Relaxed structures: Zn3In2Si3N8

A uniaxial stress strained Zn3In2Si3N8 along [100]. Positive strain is tensile. Indices refer to the conventional cell of the ordered crystal (Pm). The atoms and the rest of the lattice relaxed, so that the only stress is the imposed one.

Zn3In2Si3N8 (Pm), -0.5% uniaxial strain along [100], relaxed in PBEsol (VASP):
{"group": "Pm", "cell": {"a": 5.624, "b": 3.133, "c": 10.478, "beta": 92.6}, "sites": [["In", "1a", 0.9926, 0, 0.0014], ["In", "1b", 0.4943, 0.5, 0.9917], ["N", "1a", 0.0357, 0, 0.3009], ["N", "1a", 0.636, 0, 0.5623], ["N", "1a", 0.6666, 0, 0.0785], ["N", "1a", 0.9676, 0, 0.7958], ["N", "1b", 0.1813, 0.5, 0.0935], ["N", "1b", 0.1917, 0.5, 0.5507], ["N", "1b", 0.4742, 0.5, 0.3346], ["N", "1b", 0.5333, 0.5, 0.7837], ["Si", "1a", 0.674, 0, 0.7362], ["Si", "1b", 0.1796, 0.5, 0.2615], ["Si", "1b", 0.4751, 0.5, 0.5017], ["Zn", "1a", 0.0057, 0, 0.4938], ["Zn", "1a", 0.6693, 0, 0.2642], ["Zn", "1b", 0.1563, 0.5, 0.7331]]}

Zn3In2Si3N8 (Pm), -1% uniaxial strain along [100], relaxed in PBEsol (VASP):
{"group": "Pm", "cell": {"a": 5.596, "b": 3.138, "c": 10.49, "beta": 92.59}, "sites": [["In", "1a", 0.9934, 0, 0.0014], ["In", "1b", 0.4946, 0.5, 0.9913], ["N", "1a", 0.0357, 0, 0.301], ["N", "1a", 0.6361, 0, 0.5625], ["N", "1a", 0.6658, 0, 0.0785], ["N", "1a", 0.9685, 0, 0.7961], ["N", "1b", 0.1809, 0.5, 0.0939], ["N", "1b", 0.1907, 0.5, 0.5506], ["N", "1b", 0.4751, 0.5, 0.3348], ["N", "1b", 0.5333, 0.5, 0.7836], ["Si", "1a", 0.6741, 0, 0.7361], ["Si", "1b", 0.1794, 0.5, 0.2616], ["Si", "1b", 0.4753, 0.5, 0.5017], ["Zn", "1a", 0.005, 0, 0.4937], ["Zn", "1a", 0.669, 0, 0.264], ["Zn", "1b", 0.1565, 0.5, 0.733]]}

Zn3In2Si3N8 (Pm), -1.5% uniaxial strain along [100], relaxed in PBEsol (VASP):
{"group": "Pm", "cell": {"a": 5.567, "b": 3.142, "c": 10.501, "beta": 92.58}, "sites": [["In", "1a", 0.994, 0, 0.0015], ["In", "1b", 0.4947, 0.5, 0.9909], ["N", "1a", 0.0358, 0, 0.3011], ["N", "1a", 0.6363, 0, 0.5626], ["N", "1a", 0.6648, 0, 0.0784], ["N", "1a", 0.9696, 0, 0.7964], ["N", "1b", 0.1804, 0.5, 0.0942], ["N", "1b", 0.1897, 0.5, 0.5506], ["N", "1b", 0.4759, 0.5, 0.335], ["N", "1b", 0.5334, 0.5, 0.7834], ["Si", "1a", 0.6742, 0, 0.736], ["Si", "1b", 0.1792, 0.5, 0.2617], ["Si", "1b", 0.4755, 0.5, 0.5017], ["Zn", "1a", 0.0044, 0, 0.4935], ["Zn", "1a", 0.6687, 0, 0.2637], ["Zn", "1b", 0.1567, 0.5, 0.7329]]}

Zn3In2Si3N8 (Pm), -1.5% uniaxial strain along [100], other dimensions held, relaxed in PBEsol (VASP):
{"group": "Pm", "cell": {"a": 5.567, "b": 3.129, "c": 10.465, "beta": 92.57}, "sites": [["In", "1a", 0.9934, 0, 0.0014], ["In", "1b", 0.494, 0.5, 0.9907], ["N", "1a", 0.0353, 0, 0.3013], ["N", "1a", 0.6369, 0, 0.5624], ["N", "1a", 0.6651, 0, 0.0785], ["N", "1a", 0.9697, 0, 0.7962], ["N", "1b", 0.1806, 0.5, 0.0941], ["N", "1b", 0.1902, 0.5, 0.5506], ["N", "1b", 0.4757, 0.5, 0.3348], ["N", "1b", 0.5335, 0.5, 0.7833], ["Si", "1a", 0.6746, 0, 0.736], ["Si", "1b", 0.1791, 0.5, 0.2618], ["Si", "1b", 0.4757, 0.5, 0.5016], ["Zn", "1a", 0.0033, 0, 0.4938], ["Zn", "1a", 0.6689, 0, 0.2639], ["Zn", "1b", 0.1575, 0.5, 0.7331]]}
